Relaxed structures: GeSi9

One point defect at a time was put into GeSi9: Ge-on-Si antisite (site 1 of 9); Si vacancy (site 6 of 9); Si vacancy (site 8 of 9). The perfect cell has 30 atoms. Its lattice was held, and the atoms relaxed.

A neutral Ge-on-Si antisite (site 1 of 9) in GeSi9 (Cm), 30-atom cell, relaxed in r2SCAN (VASP):
30
Lattice="6.4013 -5.7937 -0.0005 6.4013 5.7937 -0.0005 -4.6561 0 8.2293" pbc="T T T"
Ge 4.654 -3.862 0.821
Ge 4.663 0 0.82
Ge 4.663 3.863 0.82
Si 7.014 -3.862 1.239
Si 7.023 -0.004 1.248
Si 7.023 3.866 1.248
Si 7.568 -1.936 2.478
Si 1.167 0.005 2.478
Si 7.58 1.931 2.472
Si 3.485 -3.862 2.915
Si 3.48 -0.001 2.906
Si 3.48 3.863 2.906
Si 4.067 -1.927 4.128
Si 4.088 1.931 4.101
Si 4.067 5.79 4.128
Si 6.39 -1.929 4.518
Si -0.011 -0.002 4.519
Si 6.405 1.931 4.513
Si 0.581 -1.931 5.742
Si 6.982 0 5.741
Si 0.545 1.931 5.741
Si 2.899 -1.936 6.177
Si 9.3 0.005 6.177
Ge 2.899 1.931 6.179
Si 3.481 -3.862 7.402
Si 3.495 -0.028 7.418
Si 3.495 3.891 7.418
Si -0.589 -1.928 7.78
Si 5.812 -0.003 7.779
Si -0.603 1.931 7.784

A neutral Ge-on-Si antisite (site 1 of 9) in GeSi9 (Cm), 30-atom cell, relaxed in PBE (GPAW):
30
Lattice="6.4499 -5.8383 -0.0006 6.4499 5.8383 -0.0006 -4.6916 0 8.2918" pbc="T T T"
Ge 4.689 -3.892 0.828
Ge 4.701 -0.001 0.825
Ge 4.701 3.893 0.825
Si 7.074 -3.892 1.25
Si 7.085 -0.005 1.261
Si 7.085 3.897 1.261
Si 7.627 -1.952 2.499
Si 1.177 0.006 2.5
Si 7.642 1.946 2.492
Si 3.511 -3.892 2.946
Si 3.504 -0.001 2.934
Si 3.504 3.894 2.934
Si 4.122 1.946 4.129
Si 4.096 -1.941 4.164
Si 4.096 5.833 4.164
Si 6.456 1.946 4.544
Si 6.436 -1.943 4.551
Si -0.014 -0.003 4.551
Si 0.585 -1.947 5.78
Si 7.035 0 5.779
Si 0.541 1.946 5.779
Si 2.918 -1.952 6.225
Si 9.368 0.006 6.225
Ge 2.918 1.946 6.227
Si 3.504 -3.892 7.457
Si 3.522 -0.035 7.477
Si 3.522 3.927 7.477
Si -0.595 -1.943 7.829
Si 5.855 -0.003 7.829
Si -0.612 1.946 7.836

A neutral Si vacancy (site 6 of 9) in GeSi9 (Cm), 30-atom cell, relaxed in r2SCAN (VASP):
29
Lattice="6.4013 -5.7937 -0.0005 6.4013 5.7937 -0.0005 -4.6561 0 8.2293" pbc="T T T"
Ge 4.7 -4.006 0.785
Ge 4.792 0 0.808
Ge 4.7 4.006 0.785
Si 7.206 0 1.191
Si 7.066 -3.87 1.262
Si 7.066 3.87 1.262
Si 7.649 -1.915 2.493
Si 1.258 0 2.493
Si 7.649 1.915 2.493
Si 3.561 -3.883 2.91
Si 3.594 0 2.916
Si 3.561 3.883 2.91
Si 4.159 -1.951 4.123
Si 4.159 1.951 4.123
Si -2.306 0 4.188
Si 6.474 -1.922 4.551
Si 0.06 0 4.551
Si 6.474 1.922 4.551
Si 0.674 -1.926 5.766
Si 0.674 1.926 5.766
Si 6.889 0 5.851
Si 3.021 -1.929 6.189
Si 3.021 1.929 6.189
Si -3.534 0 6.25
Si 3.757 0 7.338
Si 3.558 -3.866 7.431
Si 3.558 3.866 7.431
Si -0.51 -1.985 7.796
Si -0.51 1.985 7.796

A neutral Si vacancy (site 6 of 9) in GeSi9 (Cm), 30-atom cell, relaxed in PBE (GPAW):
29
Lattice="6.4499 -5.8383 -0.0006 6.4499 5.8383 -0.0006 -4.6916 0 8.2918" pbc="T T T"
Ge 4.725 -4.101 0.751
Ge 4.82 0 0.815
Ge 4.725 4.101 0.751
Si 7.258 0 1.21
Si 7.12 -3.901 1.272
Si 7.12 3.901 1.272
Si 7.706 -1.931 2.519
Si 1.271 0 2.511
Si 7.706 1.931 2.519
Si 3.591 -3.915 2.924
Si 3.591 3.915 2.924
Si 3.62 0 2.95
Si 4.195 -1.968 4.158
Si -2.324 0 4.216
Si 4.195 1.968 4.158
Si 6.527 -1.928 4.596
Si 0.06 0 4.579
Si 6.527 1.928 4.596
Si 0.677 -1.939 5.806
Si 0.677 1.939 5.806
Si 6.949 0 5.933
Si 3.043 -1.946 6.238
Si 3.043 1.946 6.238
Si -3.551 0 6.297
Si 3.77 0 7.407
Si 3.588 -3.896 7.489
Si 3.588 3.896 7.489
Si -0.512 -2.012 7.851
Si -0.512 2.012 7.851

A neutral Si vacancy (site 8 of 9) in GeSi9 (Cm), 30-atom cell, spin-polarized, relaxed in r2SCAN (VASP):
29
Lattice="6.4013 -5.7937 -0.0005 6.4013 5.7937 -0.0005 -4.6561 0 8.2293" pbc="T T T"
Ge 4.666 -3.871 0.818
Ge 4.666 0.009 0.818
Ge 4.636 3.862 0.824
Si 7.016 3.862 1.241
Si 7.025 -3.851 1.27
Si 7.025 -0.011 1.27
Si 7.537 -1.931 2.541
Si 1.186 -0.009 2.481
Si 7.588 1.941 2.48
Si 3.516 -3.84 2.934
Si 3.516 -0.022 2.934
Si 3.45 3.862 2.925
Si -2.333 -0.001 4.129
Si 4.068 1.932 4.128
Si 4.187 -1.931 4.162
Si -0.005 0.026 4.514
Si 6.397 1.905 4.513
Si 0.591 -1.931 5.741
Si 6.953 -0.058 5.702
Si 0.552 1.989 5.703
Si 2.921 -1.931 6.158
Si 9.271 -0.018 6.163
Si 2.869 1.949 6.163
Si 3.463 -3.861 7.402
Si 3.463 -0.002 7.402
Si 3.485 3.862 7.398
Si 5.794 -0.014 7.745
Si -0.607 1.945 7.745
Si -0.587 -1.931 7.776

A neutral Si vacancy (site 8 of 9) in GeSi9 (Cm), 30-atom cell, spin-polarized, relaxed in PBE (GPAW) (doubtful):
29
Lattice="6.4499 -5.8383 -0.0006 6.4499 5.8383 -0.0006 -4.6916 0 8.2918" pbc="T T T"
Ge 4.708 -3.906 0.825
Ge 4.708 0.013 0.825
Ge 4.663 3.892 0.807
Si 7.08 3.892 1.243
Si 7.094 -3.882 1.302
Si 7.094 -0.011 1.302
Si 1.204 -0.026 2.511
Si 7.653 1.972 2.51
Si 7.578 -1.946 2.613
Si 3.562 -3.863 2.979
Si 3.562 -0.03 2.979
Si 3.471 3.892 2.953
Si 4.273 -1.946 4.231
Si -2.352 -0.006 4.172
Si 4.098 1.952 4.171
Si -0.003 0.006 4.554
Si 6.447 1.94 4.554
Si 6.966 -0.082 5.669
Si 0.516 2.029 5.669
Si 0.606 -1.946 5.785
Si 2.956 -1.946 6.228
Si 9.302 -0.019 6.203
Si 2.852 1.965 6.203
Si 3.502 3.892 7.437
Si 3.489 -3.898 7.47
Si 3.489 0.006 7.47
Si -0.593 -1.946 7.83
Si 5.844 -0.004 7.766
Si -0.606 1.95 7.766
